Relaxed structures: La5Ru3Ga2

One point defect at a time was put into La5Ru3Ga2: Ru-on-La antisite (4-fold site); La vacancy (16-fold site). The perfect cell has 40 atoms. Its lattice was held, and the atoms relaxed.

A neutral Ru-on-La antisite (4-fold site) in La5Ru3Ga2 (I213), 40-atom cell, relaxed in r2SCAN:
{"group": "R3", "cell": {"a": 13.998, "c": 17.144}, "sites": [["Ga", "3a", 0, 0, 0.5406], ["Ga", "3a", 0, 0, 0.9969], ["Ga", "9b", 0.1354, 0.3612, 0.8171], ["Ga", "9b", 0.1382, 0.3636, 0.3235], ["La", "3a", 0, 0, 0.3538], ["La", "9b", 0.0154, 0.2284, 0.4844], ["La", "9b", 0.0214, 0.2345, 0.9789], ["La", "9b", 0.0604, 0.874, 0.1842], ["La", "9b", 0.0629, 0.8777, 0.6862], ["La", "9b", 0.0952, 0.6894, 0.0507], ["La", "9b", 0.1132, 0.686, 0.5519], ["Ru", "3a", 0, 0, 0.8391], ["Ru", "9b", 0.161, 0.4571, 0.9579], ["Ru", "9b", 0.1647, 0.7008, 0.7185], ["Ru", "9b", 0.1742, 0.7129, 0.2105], ["Ru", "9b", 0.1751, 0.4807, 0.4594]]}

A neutral Ru-on-La antisite (4-fold site) in La5Ru3Ga2 (I213), 40-atom cell, relaxed in PBEsol:
{"group": "R3", "cell": {"a": 13.814, "c": 16.918}, "sites": [["Ga", "3a", 0, 0, 0.5418], ["Ga", "3a", 0, 0, 0.9997], ["Ga", "9b", 0.1347, 0.3624, 0.8168], ["Ga", "9b", 0.1375, 0.3637, 0.3232], ["La", "3a", 0, 0, 0.3555], ["La", "9b", 0.0169, 0.23, 0.4839], ["La", "9b", 0.02, 0.2319, 0.9786], ["La", "9b", 0.0616, 0.8755, 0.1853], ["La", "9b", 0.0626, 0.8777, 0.6863], ["La", "9b", 0.0951, 0.6896, 0.0503], ["La", "9b", 0.1092, 0.684, 0.5512], ["Ru", "3a", 0, 0, 0.8404], ["Ru", "9b", 0.1636, 0.4584, 0.9586], ["Ru", "9b", 0.1638, 0.7015, 0.7163], ["Ru", "9b", 0.1706, 0.7109, 0.2102], ["Ru", "9b", 0.1742, 0.4783, 0.4602]]}

A neutral La vacancy (16-fold site) in La5Ru3Ga2 (I213), 40-atom cell, relaxed in r2SCAN:
39
Lattice="9.8979 0 0 0 9.8979 0 0 0 9.8979" pbc="T T T"
La 7.386 6.869 0.036
La 2.512 7.978 0.036
Ga 4.527 5.257 0.454
Ga 5.371 9.59 0.454
Ru 0 7.423 1.159
La 1.569 1.448 1.438
La 8.329 3.501 1.438
La 8.025 0.035 2.447
La 1.873 4.914 2.447
Ru 6.136 5.101 2.511
Ru 3.762 9.746 2.511
La 4.949 7.423 3.065
La 8.451 6.403 3.542
La 1.447 8.444 3.542
Ru 0 2.474 3.731
Ga 5.354 0.395 4.514
Ga 4.544 4.554 4.514
La 2.557 1.921 4.883
La 7.341 3.028 4.883
Ru 2.444 6.058 4.94
Ru 7.454 8.788 4.94
Ga 9.535 0.447 5.342
Ga 0.363 4.502 5.342
Ru 4.949 2.474 6.189
La 6.371 6.339 6.422
La 3.527 8.508 6.422
La 0 7.423 6.816
La 3.031 4.959 7.411
Ru 8.669 4.958 7.389
Ru 1.229 9.889 7.389
La 6.867 9.888 7.411
La 0 2.474 8.004
La 3.565 1.482 8.545
La 6.333 3.467 8.545
Ru 4.949 7.423 8.717
Ga 0.318 5.352 9.483
Ga 9.58 9.494 9.483
Ru 7.514 1.096 9.83
Ru 2.384 3.853 9.83

A neutral La vacancy (16-fold site) in La5Ru3Ga2 (I213), 40-atom cell, relaxed in PBEsol:
39
Lattice="9.7677 0 0 0 9.7677 0 0 0 9.7677" pbc="T T T"
La 7.285 6.772 0.034
La 2.483 7.879 0.034
Ga 4.458 5.193 0.458
Ga 5.31 9.458 0.458
Ru 0 7.326 1.173
La 1.525 1.427 1.414
La 8.243 3.457 1.414
La 7.918 0.028 2.417
La 1.85 4.856 2.417
Ru 6.086 5.014 2.471
Ru 3.682 9.637 2.471
La 4.884 7.326 3.03
La 8.349 6.307 3.498
La 1.419 8.344 3.498
Ru 0 2.442 3.667
Ga 5.29 0.419 4.435
Ga 4.478 4.465 4.435
La 2.508 1.888 4.835
La 7.26 2.996 4.835
Ru 2.422 6.03 4.871
Ru 7.345 8.622 4.871
Ga 9.388 0.445 5.284
Ga 0.38 4.439 5.284
Ru 4.884 2.442 6.136
La 6.273 6.251 6.319
La 3.494 8.4 6.319
La 0 7.326 6.726
La 2.99 4.898 7.313
Ru 8.53 4.892 7.293
Ru 1.238 9.76 7.293
La 6.778 9.754 7.313
La 0 2.442 7.891
La 3.512 1.454 8.44
La 6.256 3.43 8.44
Ru 4.884 7.326 8.584
Ga 0.325 5.297 9.35
Ga 9.442 9.355 9.35
Ru 7.419 1.125 9.701
Ru 2.348 3.759 9.701
